Relaxed structures: HfZrN2

In HfZrN2, every Zr atom was replaced by Ti, Nb or Ta. Each began in the structure of HfZrN2, and the atoms and the lattice relaxed within its symmetry.

HfTaN2 (Pmmn), relaxed in PBE (VASP):
{"group": "Pmmn", "origin": 2, "cell": {"a": 3.051, "b": 5.526, "c": 5.303}, "sites": [["Hf", "2a", 0.25, 0.25, 0.0864], ["N", "4e", 0.25, 0.0017, 0.743], ["Ta", "2b", 0.25, 0.75, 0.4166]]}

HfTiN2 (Pmmn), held on the lattice of HfZrN2, relaxed in PBE (VASP):
{"group": "Pmmn", "origin": 2, "cell": {"a": 3.171, "b": 5.468, "c": 5.496}, "sites": [["Hf", "2a", 0.25, 0.25, 0.0871], ["N", "4e", 0.25, 0.0013, 0.7465], ["Ti", "2b", 0.25, 0.75, 0.4161]]}
